Crystal record: Au4Ag4Cd (I4/mmm)

Au4Ag4Cd was derived from Au4Ag4Sn (I4/mmm) by replacing Sn by Cd.

How was it computed?
Structure relaxed by r2SCAN in our DFT code. Relaxed separately: PBEsol (our DFT code) and the machine-learned potential MACE-MPA-0.

Computing times, on virtual CPUs of a shared AMD EPYC server
Method | k-points | One run
r2SCAN (our DFT code) | 9×9×9 | 86 s on 1 CPU
PBEsol (our DFT code) | 9×9×9 | 96 s on 1 CPU
OFR2 (VASP) | 9×9×9 | not given
r2SCAN+SOC (our DFT code) | 9×9×9 | 2.2 min on 4 CPUs
HSE06 (our DFT code) | 9×9×9 | 51 s on 16 CPUs
MACE-MPA-0 | n/a | under 1 s on 1 CPU
One run is the wall time to compute the 9-atom cell from scratch, at fixed geometry with those k-points, plus any analysis of its bands, orbitals and charges, which differs between methods.

The density of states is a broadened average over interpolated bands, and can be 20% or more from the value at the Fermi level itself.

Where are the atoms?
Tetragonal, I4/mmm (No. 139), with a = 8.782 Å, c = 4.117 Å
Ag 8i (0, 0.335, 0)
Cd 2a (0, 0, 0)
Au 8h (0.332, 0.332, 0)

What is known of its stability?
At 0 K, MACE-MPA-0 finds no imaginary vibration in a supercell of 72 atoms.

What does the calculation predict?
Formation energy (eV/atom): r2SCAN gives −0.107, PBEsol gives −0.091, MACE-MPA-0 gives −0.085
Volume per atom (Å³): r2SCAN gives 17.64, PBEsol gives 17.06, MACE-MPA-0 gives 18.28
Bulk modulus (GPa): MACE-MPA-0 gives 96
Density of states at E_F (states/eV per atom): r2SCAN gives 0.27, PBEsol gives 0.27

It has no band gap in r2SCAN. It has none in HSE06 either.